Crystal record: Ni3AgCu2Al2 (Pmmm)

This crystal was built from Pt3AgCu2Al2 (Pmmm; itself made from Pt2CuAl by substitution) by replacing Pt by Ni.

How was it computed?
The geometry is from r2SCAN (our DFT code, 500 eV cutoff) under symmetry constraints. Values from the hybrid HSE06 (our DFT code) and PBEsol (our DFT code) follow a separate relaxation.

Computing times, on virtual CPUs of a shared AMD EPYC server
Method | k-points | One run
r2SCAN (our DFT code) | 10×10×5 | 98 s on 1 CPU
PBEsol (our DFT code) | 10×10×5 | 61 s on 1 CPU
rMGGAC (VASP) | 10×10×5 | not given
r2SCAN+rVV10 (our DFT code) | 10×10×5 | 53 s on 1 CPU
HSE06 (our DFT code) | 8×8×4 | 60 s on 4 CPUs
One run is the wall time to compute the 8-atom cell from scratch, at fixed geometry with those k-points, plus any analysis of its bands, orbitals and charges, which differs between methods.

The properties listed below are for a state with no moment on Ni. HSE06 tends to make a metal's bands too wide and its moments too large, so a GGA is often nearer to measurement. The density of states is a broadened average over interpolated bands, and can be 20% or more from the value at the Fermi level itself.

Where are the atoms?
The crystal is orthorhombic (Pmmm). Its primitive cell in JSON:
{"lattice_angstrom": [[3.6757, 0.0, 0.0], [0.0, 3.7543, 0.0], [0.0, 0.0, 7.0423]], "species": ["Al", "Al", "Cu", "Cu", "Ag", "Ni", "Ni", "Ni"], "fractional": [[0.0, 0.0, 0.769], [0.0, 0.0, 0.231], [0.5, 0.5, 0.7644], [0.5, 0.5, 0.2356], [0.0, 0.5, 0.5], [0.0, 0.5, 0.0], [0.5, 0.0, 0.0], [0.5, 0.0, 0.5]]}

What does the calculation predict?
Property | r2SCAN | HSE06 | PBEsol
Formation energy (eV/atom) | −0.253 | −0.267 | −0.293
Volume per atom (Å³) | 12.15 | 12.30 | 12.04
Bulk modulus (GPa) | 168 | 153 | 171
Density of states at E_F (states/eV per atom) | 0.34 | 0.20 | 0.36
Shear modulus (GPa) | 72 | 68 | 73

It has no band gap in r2SCAN, and the states at the Fermi level are mainly Ni d and Al p. It has none in HSE06 either. The force field EAM disagrees on the shear modulus, giving 27 GPa.

What is known of its stability?
At 0 K, PBEsol finds no imaginary vibration at the zone centre.